Relaxed structures: Zr2Ti5NiSi8

One point defect at a time was put into Zr2Ti5NiSi8: Si vacancy (site 3 of 8); Zr vacancy (5-fold site). The perfect cell has 32 atoms. Its lattice was held, and the atoms relaxed.

A neutral Si vacancy (site 3 of 8) in Zr2Ti5NiSi8 (Pm), 32-atom cell, relaxed in r2SCAN:
31
Lattice="0 -7.3396 0 -6.4749 -3.6698 0.1403 0.2133 3.6698 -10.1993" pbc="T T T"
Zr -5.027 -3.704 -9.405
Zr -5.027 0.034 -9.405
Si -3.038 -1.835 -9.198
Si -2.931 -5.505 -9.136
Si -0.362 -1.835 -8.377
Ni -2.047 -3.587 -7.993
Ni -2.047 -0.083 -7.993
Si -6.242 -7.415 -6.899
Si -6.242 -3.594 -6.899
Ti -4.375 -1.835 -6.895
Ti -4.421 -5.505 -6.839
Ti -1.11 -5.505 -5.772
Si -2.904 -3.67 -5.819
Ti -1.082 -1.835 -5.757
Si -2.904 0 -5.819
Ti -5.296 -7.326 -4.434
Si -3.446 -5.505 -4.366
Ti -5.296 -3.683 -4.434
Si -3.461 -1.835 -4.379
Si -0.215 -5.505 -3.366
Si -0.214 -1.835 -3.342
Ti -2.039 -7.345 -3.205
Ti -2.039 -3.664 -3.205
Si -6.142 -7.342 -1.769
Zr -4.189 -5.505 -1.756
Si -6.142 -3.667 -1.769
Zr -4.189 -1.835 -1.772
Ti -0.989 -5.505 -0.766
Ti -0.96 -1.835 -0.732
Si -2.692 -7.356 -0.503
Si -2.692 -3.654 -0.503

A neutral Si vacancy (site 3 of 8) in Zr2Ti5NiSi8 (Pm), 32-atom cell, relaxed in PBEsol:
31
Lattice="0 -7.3192 0 -6.4177 -3.6596 0.1433 0.2173 3.6596 -10.146" pbc="T T T"
Zr -4.981 -3.693 -9.351
Zr -4.981 0.033 -9.351
Si -2.911 -5.489 -9.082
Si -3.011 -1.83 -9.148
Si -0.355 -1.83 -8.342
Ni -2.012 -3.591 -7.961
Ni -2.012 -0.069 -7.961
Si -6.175 -7.401 -6.854
Si -6.175 -3.578 -6.854
Ti -4.32 -1.83 -6.862
Ti -4.378 -5.489 -6.808
Si -2.876 -3.661 -5.791
Si -2.876 0.001 -5.791
Ti -1.098 -5.489 -5.748
Ti -1.069 -1.83 -5.735
Ti -5.253 -7.306 -4.401
Ti -5.253 -3.673 -4.401
Si -3.42 -5.489 -4.332
Si -3.432 -1.83 -4.344
Si -0.218 -5.489 -3.356
Si -0.217 -1.83 -3.329
Ti -2.024 -7.325 -3.183
Ti -2.024 -3.654 -3.183
Zr -4.151 -1.83 -1.755
Si -6.086 -7.321 -1.749
Zr -4.15 -5.489 -1.741
Si -6.086 -3.658 -1.749
Ti -0.975 -5.489 -0.764
Ti -0.94 -1.83 -0.698
Si -2.667 -7.335 -0.514
Si -2.667 -3.643 -0.514

A neutral Zr vacancy (5-fold site) in Zr2Ti5NiSi8 (Pm), 32-atom cell, relaxed in r2SCAN:
31
Lattice="0 -7.3396 0 -6.4749 -3.6698 0.1403 0.2133 3.6698 -10.1993" pbc="T T T"
Zr -4.991 -3.662 -9.375
Zr -4.991 -0.008 -9.375
Si -2.874 -5.505 -9.275
Si -2.859 -1.835 -9.198
Si -0.418 -1.835 -8.431
Si -0.457 1.835 -8.423
Ni -2.003 -3.682 -7.864
Ni -2.003 0.012 -7.864
Ti -4.342 -5.505 -6.935
Ti -4.379 -1.835 -6.883
Si -6.213 -7.337 -6.825
Si -6.213 -3.672 -6.825
Si -2.921 -3.695 -5.767
Si -2.921 0.025 -5.767
Ti -1.079 -5.505 -5.699
Ti -1.116 -1.835 -5.729
Ti -5.318 -7.365 -4.436
Ti -5.318 -3.644 -4.436
Si -3.458 -1.835 -4.355
Si -3.519 -5.505 -4.274
Si -0.182 -1.835 -3.364
Si -0.206 -5.505 -3.278
Ti -2.021 -7.337 -3.211
Ti -2.021 -3.673 -3.211
Si -6.039 -7.257 -1.765
Si -6.039 -3.752 -1.765
Zr -4.214 -1.835 -1.792
Ti -0.998 -5.505 -0.79
Ti -1.069 -1.835 -0.798
Si -2.898 -7.194 -0.723
Si -2.898 -3.815 -0.723

A neutral Zr vacancy (5-fold site) in Zr2Ti5NiSi8 (Pm), 32-atom cell, relaxed in PBEsol:
31
Lattice="0 -7.3192 0 -6.4177 -3.6596 0.1433 0.2173 3.6596 -10.146" pbc="T T T"
Zr -4.951 -3.649 -9.316
Zr -4.951 -0.011 -9.316
Si -2.867 -5.489 -9.231
Si -2.846 -1.83 -9.135
Si -0.403 -1.83 -8.395
Si -0.449 1.83 -8.388
Ni -1.988 -3.675 -7.837
Ni -1.988 0.015 -7.837
Ti -4.3 -5.489 -6.894
Si -6.145 -7.318 -6.773
Si -6.145 -3.661 -6.773
Ti -4.331 -1.83 -6.844
Ti -1.065 -5.489 -5.674
Si -2.894 -3.692 -5.731
Ti -1.105 -1.83 -5.714
Si -2.894 0.033 -5.731
Ti -5.265 -7.348 -4.401
Ti -5.265 -3.631 -4.401
Si -3.421 -1.83 -4.323
Si -3.497 -5.489 -4.205
Si -0.178 -1.83 -3.364
Si -0.197 -5.489 -3.265
Ti -1.991 -7.321 -3.192
Ti -1.991 -3.658 -3.192
Zr -4.168 -1.83 -1.774
Si -5.961 -7.225 -1.744
Si -5.961 -3.753 -1.744
Ti -0.973 -5.489 -0.789
Ti -1.064 -1.83 -0.801
Si -2.89 -7.147 -0.741
Si -2.89 -3.831 -0.741
